Relaxed structures: PbSi4C5

One point defect at a time was put into PbSi4C5: Si vacancy (site 2 of 4); Si vacancy (site 4 of 4); Pb-on-Si antisite (site 4 of 4). The perfect cell has 30 atoms. Its lattice was held, and the atoms relaxed.

A neutral Si vacancy (site 2 of 4) in PbSi4C5 (R3m), 30-atom cell, spin-polarized, relaxed in PBE (VASP):
29
Lattice="4.8221 -2.784 0 0 -5.5681 0 -1.6074 0.928 -13.3441" pbc="T T T"
Pb 3.215 -7.423 -11.447
Pb 1.609 -4.641 -11.447
Pb -0.001 -1.857 -11.447
C 1.614 -6.492 -10.296
C -0.007 -3.708 -10.296
C 3.215 -3.72 -10.296
Si 1.611 -6.494 -8.435
Si -0.004 -3.71 -8.436
Si 3.215 -3.717 -8.435
C 1.605 -4.638 -7.831
C 0.002 -1.855 -7.831
C 3.215 -1.858 -7.831
Si 3.218 -7.423 -5.92
Si 1.602 -4.637 -5.92
Si 0.001 -1.859 -5.92
C 3.211 -5.566 -5.325
C 1.611 -2.782 -5.322
C 0 -0.005 -5.322
Si 0 -5.565 -3.397
Si 3.217 -5.569 -3.399
Si 1.605 -2.785 -3.397
C 0 -3.712 -2.992
C 3.215 -3.712 -2.823
C 1.607 -0.928 -2.823
Si 3.215 -3.712 -0.936
Si 1.608 -0.928 -0.936
C 2.901 -5.387 -0.254
C 1.922 -2.603 -0.255
C 0 -0.363 -0.255

A neutral Si vacancy (site 4 of 4) in PbSi4C5 (R3m), 30-atom cell, spin-polarized, relaxed in PBE (VASP):
29
Lattice="4.8221 -2.784 0 0 -5.5681 0 -1.6074 0.928 -13.3441" pbc="T T T"
Pb 3.214 -7.422 -11.385
Pb 1.606 -4.64 -11.385
Pb 0.001 -1.856 -11.372
C 1.612 -6.493 -10.279
C 0 -3.718 -10.279
C 3.209 -3.709 -10.281
Si 0 -3.706 -8.402
Si 3.221 -3.716 -8.403
Si 1.602 -0.932 -8.402
C 0 -1.856 -7.997
C 1.608 -4.64 -7.848
C 3.215 -1.856 -7.848
Si 1.608 -4.641 -5.961
Si 3.216 -1.856 -5.961
C 2.949 -5.723 -5.269
C 0.001 -5.261 -5.269
C 1.876 -2.939 -5.269
Si 0 -5.565 -3.448
Si 3.212 -5.57 -3.448
Si 1.61 -2.785 -3.449
C 0 -3.695 -2.814
C 3.228 -3.72 -2.814
C 1.592 -0.937 -2.814
Si 0 -3.704 -0.923
Si 3.22 -3.715 -0.923
Si 1.601 -0.932 -0.923
C -0.001 -5.564 -0.346
C 3.211 -5.57 -0.346
C 1.61 -2.785 -0.337

A neutral Pb-on-Si antisite (site 4 of 4) in PbSi4C5 (R3m), 30-atom cell, relaxed in PBE (VASP):
30
Lattice="4.8221 -2.784 0 0 -5.5681 0 -1.6074 0.928 -13.3441" pbc="T T T"
Pb 3.215 -7.423 -11.418
Pb 1.606 -4.641 -11.418
Pb 0.001 -1.857 -11.331
C 1.641 -6.477 -10.343
C 0 -3.751 -10.343
C 3.181 -3.693 -10.345
Si 1.627 -6.485 -8.514
Si 0 -3.735 -8.514
Si 3.195 -3.701 -8.514
C 0 -1.856 -8.105
C 1.607 -4.64 -7.838
C 3.215 -1.856 -7.838
Si 1.608 -4.64 -5.923
Pb 0 -1.856 -5.917
Si 3.215 -1.856 -5.923
C 2.996 -5.695 -5.234
C 0 -5.315 -5.234
C 1.827 -2.911 -5.237
Si 3.178 -5.589 -3.376
Si 0 -5.526 -3.376
Si 1.644 -2.805 -3.381
C 0.003 -3.688 -2.781
C 3.231 -3.722 -2.78
C 1.588 -0.943 -2.781
Si 0.005 -3.699 -0.892
Si 3.218 -3.714 -0.892
Si 1.599 -0.939 -0.892
C 0 -5.563 -0.344
C 3.21 -5.57 -0.344
C 1.611 -2.786 -0.308
